Relaxed structures: Rb3K3Au2O2

In Rb3K3Au2O2, every Au atom was replaced by Cu or Ag. Each began in the structure of Rb3K3Au2O2, and the atoms and the lattice relaxed within its symmetry.

Rb3K3Cu2O2 (P-4m2), held on the lattice of Rb3K3Au2O2, relaxed in PBE (VASP):
{"group": "P-4m2", "cell": {"a": 5.48, "c": 10.931}, "sites": [["Cu", "1a", 0, 0, 0], ["Cu", "1d", 0, 0, 0.5], ["K", "1c", 0.5, 0.5, 0.5], ["K", "2g", 0, 0.5, 0.258], ["O", "2f", 0.5, 0.5, 0.2577], ["Rb", "1b", 0.5, 0.5, 0], ["Rb", "2g", 0, 0.5, 0.7461]]}
